Relaxed structures: TiNbMnRu

In TiNbMnRu, one Mn atom in 8 was replaced by V or Re. All runs used one cell of 32 atoms, in which the atoms and the lattice relaxed.

TiNbMnRu (P4mm), relaxed in PBEsol:
{"group": "P4mm", "cell": {"a": 3.039, "c": 6.085}, "sites": [["Mn", "1b", 0.5, 0.5, 0.7605], ["Nb", "1a", 0, 0, 0.5193], ["Ru", "1b", 0.5, 0.5, 0.2514], ["Ti", "1a", 0, 0, 0.0003]]}

TiNbMnRu (P4mm), relaxed in r2SCAN+rVV10:
{"group": "P4mm", "cell": {"a": 3.054, "c": 6.112}, "sites": [["Mn", "1b", 0.5, 0.5, 0.7597], ["Nb", "1a", 0, 0, 0.5191], ["Ru", "1b", 0.5, 0.5, 0.2524], ["Ti", "1a", 0, 0, 0.0003]]}

V substituting for Mn in TiNbMnRu (P4mm), 1 in 8, relaxed in r2SCAN:
{"group": "I4mm", "cell": {"a": 8.673, "c": 12.288}, "sites": [["Mn", "2a", 0, 0, 0.6207], ["Mn", "4b", 0, 0.5, 0.1202], ["Mn", "8c", 0.248, 0.248, 0.6201], ["Nb", "8d", 0, 0.2498, 0.7397], ["Nb", "8d", 0, 0.2505, 0.2411], ["Ru", "2a", 0, 0, 0.3755], ["Ru", "2a", 0, 0, 0.8727], ["Ru", "4b", 0, 0.5, 0.3738], ["Ru", "8c", 0.2499, 0.2499, 0.8735], ["Ti", "8d", 0, 0.2489, 0.5001], ["Ti", "8d", 0, 0.2526, 0.9991], ["V", "2a", 0, 0, 0.1228]]}

V substituting for Mn in TiNbMnRu (P4mm), 1 in 8, relaxed in PBEsol:
{"group": "I4mm", "cell": {"a": 8.605, "c": 12.207}, "sites": [["Mn", "2a", 0, 0, 0.6199], ["Mn", "4b", 0, 0.5, 0.1197], ["Mn", "8c", 0.2483, 0.2483, 0.6195], ["Nb", "8d", 0, 0.2496, 0.7397], ["Nb", "8d", 0, 0.2508, 0.2412], ["Ru", "2a", 0, 0, 0.3756], ["Ru", "2a", 0, 0, 0.8733], ["Ru", "4b", 0, 0.5, 0.3743], ["Ru", "8c", 0.2499, 0.2499, 0.874], ["Ti", "8d", 0, 0.2489, 0.5002], ["Ti", "8d", 0, 0.2524, 0.9993], ["V", "2a", 0, 0, 0.1221]]}

V substituting for Mn in TiNbMnRu (P4mm), 1 in 8, relaxed in r2SCAN+rVV10:
{"group": "I4mm", "cell": {"a": 8.65, "c": 12.257}, "sites": [["Mn", "2a", 0, 0, 0.6205], ["Mn", "4b", 0, 0.5, 0.1201], ["Mn", "8c", 0.2481, 0.2481, 0.62], ["Nb", "8d", 0, 0.2498, 0.7398], ["Nb", "8d", 0, 0.2506, 0.2411], ["Ru", "2a", 0, 0, 0.3755], ["Ru", "2a", 0, 0, 0.8728], ["Ru", "4b", 0, 0.5, 0.3739], ["Ru", "8c", 0.2499, 0.2499, 0.8736], ["Ti", "8d", 0, 0.2489, 0.5001], ["Ti", "8d", 0, 0.2526, 0.9991], ["V", "2a", 0, 0, 0.1227]]}

Re substituting for Mn in TiNbMnRu (P4mm), 1 in 8, relaxed in r2SCAN:
{"group": "I4mm", "cell": {"a": 8.69, "c": 12.294}, "sites": [["Mn", "2a", 0, 0, 0.6201], ["Mn", "4b", 0, 0.5, 0.1205], ["Mn", "8c", 0.2488, 0.2488, 0.6204], ["Nb", "8d", 0, 0.2491, 0.7401], ["Nb", "8d", 0, 0.253, 0.2421], ["Re", "2a", 0, 0, 0.1191], ["Ru", "2a", 0, 0, 0.3746], ["Ru", "2a", 0, 0, 0.8723], ["Ru", "4b", 0, 0.5, 0.374], ["Ru", "8c", 0.2499, 0.2499, 0.3736], ["Ti", "8d", 0, 0.249, 0.5002], ["Ti", "8d", 0, 0.2532, 0.9984]]}

Re substituting for Mn in TiNbMnRu (P4mm), 1 in 8, relaxed in PBEsol:
{"group": "I4mm", "cell": {"a": 8.625, "c": 12.208}, "sites": [["Mn", "2a", 0, 0, 0.6195], ["Mn", "4b", 0, 0.5, 0.12], ["Mn", "8c", 0.2488, 0.2488, 0.6199], ["Nb", "8d", 0, 0.2491, 0.74], ["Nb", "8d", 0, 0.2531, 0.242], ["Re", "2a", 0, 0, 0.1185], ["Ru", "2a", 0, 0, 0.375], ["Ru", "2a", 0, 0, 0.8729], ["Ru", "4b", 0, 0.5, 0.3745], ["Ru", "8c", 0.2499, 0.2499, 0.3742], ["Ti", "8d", 0, 0.249, 0.5002], ["Ti", "8d", 0, 0.2533, 0.9985]]}

Re substituting for Mn in TiNbMnRu (P4mm), 1 in 8, relaxed in r2SCAN+rVV10:
{"group": "I4mm", "cell": {"a": 8.667, "c": 12.263}, "sites": [["Mn", "2a", 0, 0, 0.62], ["Mn", "4b", 0, 0.5, 0.1204], ["Mn", "8c", 0.2488, 0.2488, 0.6202], ["Nb", "8d", 0, 0.2491, 0.7401], ["Nb", "8d", 0, 0.253, 0.2421], ["Re", "2a", 0, 0, 0.119], ["Ru", "2a", 0, 0, 0.3746], ["Ru", "2a", 0, 0, 0.8724], ["Ru", "4b", 0, 0.5, 0.3741], ["Ru", "8c", 0.2499, 0.2499, 0.3737], ["Ti", "8d", 0, 0.249, 0.5002], ["Ti", "8d", 0, 0.2533, 0.9985]]}
